Computed properties of Ta2NbTiN4 (Pmm2)

This crystal was modelled from Ta2NbVN4 (Pmm2; itself made from NbN by substitution) by replacing V by Ti.

The geometry is from r2SCAN (500 eV cutoff) under symmetry constraints. Values from the hybrid HSE06 and PBEsol follow a separate relaxation.

Computing times, on virtual CPUs of a shared AMD EPYC server
Method | k-points | One run
r2SCAN | 13×7×8 | 97 s on 1 CPU
PBEsol | 13×7×8 | 70 s on 1 CPU
r2SCAN+SOC | 13×7×8 | 2.5 min on 8 CPUs
HSE06 | 11×6×7 | 77 s on 4 CPUs
HSEsol | 11×6×7 | 77 s on 4 CPUs
One run is the wall time to compute the 8-atom cell from scratch, at fixed geometry with those k-points, plus any analysis of its bands, orbitals and charges, which differs between methods.

The resistivity is only the part that phonons cause in a perfect, ordered crystal, by the Boltzmann equation with harmonic phonons and no thermal expansion. In tests, half of 74 compounds measured 1.1 to 2 times r2SCAN's value, or 1.2 to 2.1 times PBEsol's, in part from their defects. A quarter measured more, carbides often several times as much, and a few about a third less than was computed. Spin-orbit coupling is left out, and can matter with Ta: in tests with Ta, W, Re, Ir and Pt, leaving it out put the resistivity 4 to 36% low. The mean over directions is the inverse of the mean conductivity, and is near a polycrystal's value. HSE06 tends to make a metal's bands too wide and its moments too large, so a GGA is often nearer to measurement.

The crystal is orthorhombic (Pmm2). Its primitive cell in POSCAR format:
Ta2NbTiN4
1.0
2.93 0 0
0 5.6672 0
0 0 5.0788
N Ti Nb Ta
4 1 1 2
Direct
0 0.7495 0.6637
0 0.2505 0.6637
0.5 0.7494 0.1692
0.5 0.2506 0.1692
0 0 0.3315
0.5 0 0.835
0.5 0.5 0.8353
0 0.5 0.3324

Property | r2SCAN | HSE06 | PBEsol
Formation energy (eV/atom) | −1.393 | −1.324 | −1.399
Volume per atom (Å³) | 10.54 | 10.41 | 10.37
Resistivity from phonons at 300 K (mean over directions), in μΩ cm | 34.0 | n/a | 25.2
Bulk modulus (GPa) | n/a | n/a | 330

It has no band gap in r2SCAN, and the states at the Fermi level are mainly Ti d, Ta d and Nb d. It has none in HSE06 or HSEsol either.

At 0 K, r2SCAN finds no imaginary vibration in a supercell of 160 atoms.